Relaxed structures: Na2LiMoO3F3

In Na2LiMoO3F3, every Na atom was replaced by K or Ag. Each began in the structure of Na2LiMoO3F3, and the atoms and the lattice relaxed within its symmetry.

Na2LiMoO3F3 (R3), relaxed in HSE06 (VASP):
{"group": "R3", "cell": {"a": 5.34, "c": 15.15}, "sites": [["F", "9b", 0.0217, 0.7286, 0.6315], ["Li", "3a", 0, 0, 0.0177], ["Mo", "3a", 0, 0, 0.7307], ["Na", "3a", 0, 0, 0.2275], ["Na", "3a", 0, 0, 0.514], ["O", "9b", 0.0207, 0.393, 0.4455]]}

Na2LiMoO3F3 (R3), relaxed in PBEsol (Quantum ESPRESSO):
{"group": "R3", "cell": {"a": 5.321, "c": 15.055}, "sites": [["F", "9b", 0.0624, 0.689, 0.0358], ["Li", "3a", 0, 0, 0.9798], ["Mo", "3a", 0, 0, 0.27], ["Na", "3a", 0, 0, 0.4868], ["Na", "3a", 0, 0, 0.7721], ["O", "9b", 0.0577, 0.3492, 0.8877]]}

K2LiMoO3F3 (R3), relaxed in PBEsol (Quantum ESPRESSO):
{"group": "R3", "cell": {"a": 5.555, "c": 16.831}, "sites": [["F", "9b", 0.0884, 0.7135, 0.0294], ["K", "3a", 0, 0, 0.4922], ["K", "3a", 0, 0, 0.7668], ["Li", "3a", 0, 0, 0.9716], ["Mo", "3a", 0, 0, 0.2744], ["O", "9b", 0.087, 0.3557, 0.8953]]}

K2LiMoO3F3 (R3), relaxed in r2SCAN (VASP):
{"group": "R3", "cell": {"a": 5.534, "c": 17.003}, "sites": [["F", "9b", 0.0359, 0.6127, 0.304], ["K", "3a", 0, 0, 0.2333], ["K", "3a", 0, 0, 0.5097], ["Li", "3a", 0, 0, 0.0274], ["Mo", "3a", 0, 0, 0.7256], ["O", "9b", 0.0215, 0.419, 0.4376]]}

LiAg2MoO3F3 (R3), relaxed in PBEsol (Quantum ESPRESSO):
{"group": "R3", "cell": {"a": 5.291, "c": 15.981}, "sites": [["Ag", "3a", 0, 0, 0.2163], ["Ag", "3a", 0, 0, 0.5098], ["F", "9b", 0.0262, 0.7274, 0.6378], ["Li", "3a", 0, 0, 0.0219], ["Mo", "3a", 0, 0, 0.7287], ["O", "9b", 0.0156, 0.3861, 0.4435]]}

LiAg2MoO3F3 (R3), relaxed in r2SCAN (VASP):
{"group": "R3", "cell": {"a": 5.291, "c": 16.207}, "sites": [["Ag", "3a", 0, 0, 0.2184], ["Ag", "3a", 0, 0, 0.5125], ["F", "9b", 0.0301, 0.7284, 0.6376], ["Li", "3a", 0, 0, 0.0219], ["Mo", "3a", 0, 0, 0.7287], ["O", "9b", 0.015, 0.3866, 0.4421]]}

LiAg2MoO3F3 (R3), held on the lattice of Na2LiMoO3F3, relaxed in HSE06 (VASP):
{"group": "R3", "cell": {"a": 5.34, "c": 15.15}, "sites": [["Ag", "3a", 0, 0, 0.2265], ["Ag", "3a", 0, 0, 0.5005], ["F", "9b", 0.031, 0.6253, 0.3015], ["Li", "3a", 0, 0, 0.0221], ["Mo", "3a", 0, 0, 0.73], ["O", "9b", 0.0171, 0.3991, 0.4458]]}

LiAg2MoO3F3 (R3), held on the lattice of Na2LiMoO3F3, relaxed in PBEsol (Quantum ESPRESSO):
{"group": "R3", "cell": {"a": 5.32, "c": 15.054}, "sites": [["Ag", "3a", 0, 0, 0.2225], ["Ag", "3a", 0, 0, 0.5005], ["F", "9b", 0.0317, 0.632, 0.3015], ["Li", "3a", 0, 0, 0.0226], ["Mo", "3a", 0, 0, 0.7299], ["O", "9b", 0.0135, 0.3919, 0.447]]}

LiAg2MoO3F3 (R3), held on the lattice of Na2LiMoO3F3, relaxed in r2SCAN (VASP):
{"group": "R3", "cell": {"a": 5.296, "c": 14.989}, "sites": [["Ag", "3a", 0, 0, 0.2275], ["Ag", "3a", 0, 0, 0.5003], ["F", "9b", 0.0261, 0.6212, 0.2998], ["Li", "3a", 0, 0, 0.0239], ["Mo", "3a", 0, 0, 0.7298], ["O", "9b", 0.0102, 0.3948, 0.4466]]}
